Cubic Dy3Ni6Si2 from first principles

The starting structure is Materials Project mp-1191905.

Method
VASP relaxed the atoms and the lattice in PBE, with PBE PAW potentials (Si, Ni_pv, Dy_3), a 520 eV cutoff, Gaussian smearing of 0.1 eV and 4×4×4 k-points along the computed cell's own vectors. The spins are collinear and spin–orbit coupling is left out, so no moment has an orbital part. An atom's moment is the part within a sphere round it, so the atoms' moments needn't add up to the cell's.

Computing times, on virtual CPUs of a shared Intel Xeon server
Method | k-points | Work | Runs | Total CPU time
PBE (VASP) | 4×4×4 | 1 cell of 22 atoms, relaxed | 4 | 3.8 h
A total includes any relaxation, mostly from another method's geometry, and further runs for band edges, spin states, other properties or references, whose cells and meshes can differ.

The 4f electrons of Dy are frozen in the core, as in Dy³⁺, so no computed moment includes theirs. By Hund's rules the free ion has 10 μB, from spin and orbit together, and a crystal's field can lower that. The PBE formation energy is against the pure elements, each relaxed by the same method, and has no fitted corrections. In a test on known compounds, such values lay typically 0.05 eV per atom from measured enthalpies, and over 0.18 in one case of ten. It doesn't show whether the crystal is stable against other compounds.

Results
Property | Method and value
Net spin moment of the 22-atom cell, without the 4f electrons of Dy | PBE gives 0.00 μB
Formation energy | PBE gives −0.663 eV/atom
Volume | PBE gives 15.25 Å³ per atom

In PBE the state given has no atom with a moment of 0.1 μB or more, and no gap or one of under 0.1 eV. Its spins started with sizes of 1.5 μB on Ni. The crystal was first relaxed from a start with parallel spins, and two other patterns of signs were then tried at that geometry. Both ended with much the same moments as the first. An order that wasn't tried may lie lower. The relaxation kept the symmetry of the atoms and their starting spins. Any distortions of under 0.02 Å were then averaged out.

Structure
The crystal is cubic (Im-3m). Its 22-atom cell in extended XYZ format, in Å:
22
Lattice="-4.3769 4.3769 4.3769 4.3769 -4.3769 4.3769 4.3769 4.3769 -4.3769" pbc="T T T"
Si 2.188 2.188 -2.188
Si 2.188 -2.188 2.188
Si -2.188 2.188 2.188
Si 2.188 2.188 2.188
Ni 2.889 2.889 0
Ni -1.488 4.377 1.488
Ni 4.377 -1.488 1.488
Ni -1.488 1.488 4.377
Ni 2.889 0 2.889
Ni 4.377 1.488 -1.488
Ni 1.488 -1.488 4.377
Ni 1.488 4.377 -1.488
Ni 0 2.889 2.889
Ni 1.488 1.488 4.377
Ni 1.488 4.377 1.488
Ni 4.377 1.488 1.488
Dy 0 0 6.25
Dy 0 2.503 0
Dy 2.503 0 0
Dy 0 0 2.503
Dy 0 6.25 0
Dy 6.25 0 0

Spin moments in μB, without the 4f electrons of Dy, in the same order of atoms:
PBE: 0.00 0.00 0.00 0.00 0.00 0.00 0.00 0.00 0.00 0.00 0.00 0.00 0.00 0.00 0.00 0.00 0.00 0.00 0.00 0.00 0.00 0.00

Experiment
The measured lattice constant a is 8.764 Å (Bardin et al., 2014), while PBE gives 8.754 Å.